Computed properties of LaCoInGa (Cmmm)

LaCoInGa was derived from LaNiInGa (Cmmm; itself made from LaNiGa2 by substitution) by replacing Ni by Co.

How was it computed?
Structure relaxed by PBEsol in the program VASP. Also run on that structure: rSCAN (VASP). Relaxed separately: the machine-learned potential MACE-MPA-0.

Computing times, on virtual CPUs of a shared server
Method | k-points | One run
PBEsol (VASP) | 9×9×9 | 2.8 min on 8 CPUs
rSCAN (VASP) | 9×9×9 | 10 min on 12 CPUs
MACE-MPA-0 | n/a | under 1 s on 1 CPU
One run is the wall time to compute the 8-atom cell from scratch, at fixed geometry with those k-points, plus any analysis of its bands, orbitals and charges, which differs between methods.

The density of states is a broadened average over interpolated bands, and can be 20% or more from the value at the Fermi level itself. The properties listed below are for a state with no moment on Co.

What does the calculation predict?
Property | PBEsol | MACE-MPA-0 | rSCAN
Formation energy (eV/atom) | −0.384 | −0.395 | n/a
Volume per atom (Å³) | 20.90 | 22.04 | n/a
Bulk modulus (GPa) | n/a | 65 | n/a
Density of states at E_F (states/eV per atom) | 0.92 | n/a | 0.84

It has no band gap in PBEsol.

What is known of its stability?
At 0 K, MACE-MPA-0 finds no imaginary vibration in a supercell of 32 atoms.

Where are the atoms?
{"space_group": "Cmmm (No. 65)", "abc_angstrom": [4.277, 18.081, 4.324], "angles": [90, 90, 90], "sites": [["Co", "4j", 0, 0.4209, 0.5], ["Ga", "4j", 0, 0.2911, 0.5], ["In", "2b", 0, 0.5, 0], ["In", "2d", 0, 0, 0.5], ["La", "4i", 0, 0.1476, 0]]}